BaCdCu2Zn (I-4m2)

BaCdCu2Zn was modelled from BaMgAu2Zn (I-4m2) by replacing Mg by Cd, then replacing Au by Cu.

The geometry is from r2SCAN (500 eV cutoff) under symmetry constraints. Values from the hybrid HSE06, PBEsol and the machine-learned potential SevenNet-l3i5 follow a separate relaxation.

Computing times, on virtual CPUs of a shared AMD EPYC server
Method | k-points | One run
r2SCAN | 9×9×9 | 2.6 min on 1 CPU
PBEsol | 9×9×9 | 59 s on 1 CPU
r2SCAN+SOC | 9×9×9 | 3.7 min on 1 CPU
HSE06 | 7×7×7 | 94 s on 4 CPUs
SevenNet-l3i5 | n/a | under 1 s on 1 CPU
One run is the wall time to compute the 5-atom cell from scratch, at fixed geometry with those k-points, plus any analysis of its bands, orbitals and charges, which differs between methods.

HSE06 tends to make a metal's bands too wide and its moments too large, so a GGA is often nearer to measurement. The density of states is a broadened average over interpolated bands, and can be 20% or more from the value at the Fermi level itself.

Tetragonal, I-4m2 (No. 119), with a = 4.440 Å, c = 11.006 Å
Cd 2d (1/2, 0, 1/4)
Zn 2c (0, 1/2, 1/4)
Ba 2a (0, 0, 0)
Cu 4e (0, 0, 0.3847)

Property | Method and value
Formation energy (eV/atom) | r2SCAN gives −0.059, HSE06 gives −0.082, PBEsol gives −0.045, SevenNet-l3i5 gives −0.077
Volume per atom (Å³) | r2SCAN gives 21.69, HSE06 gives 22.73, PBEsol gives 20.83, SevenNet-l3i5 gives 22.35
Bulk modulus (GPa) | HSE06 gives 43, PBEsol gives 56, SevenNet-l3i5 gives 45
Density of states at E_F (states/eV per atom) | r2SCAN gives 0.47, HSE06 gives 0.40, PBEsol gives 0.47
Shear modulus (GPa) | PBEsol gives 15, SevenNet-l3i5 gives 13
Debye temperature from elasticity (K) | PBEsol gives 181, SevenNet-l3i5 gives 169
Highest phonon at Γ (cm⁻¹) | r2SCAN gives 154, HSE06 gives 143, PBEsol gives 162, SevenNet-l3i5 gives 137

It has no band gap in r2SCAN. It has none in HSE06 either.

At 0 K, r2SCAN finds no imaginary vibration at the zone centre.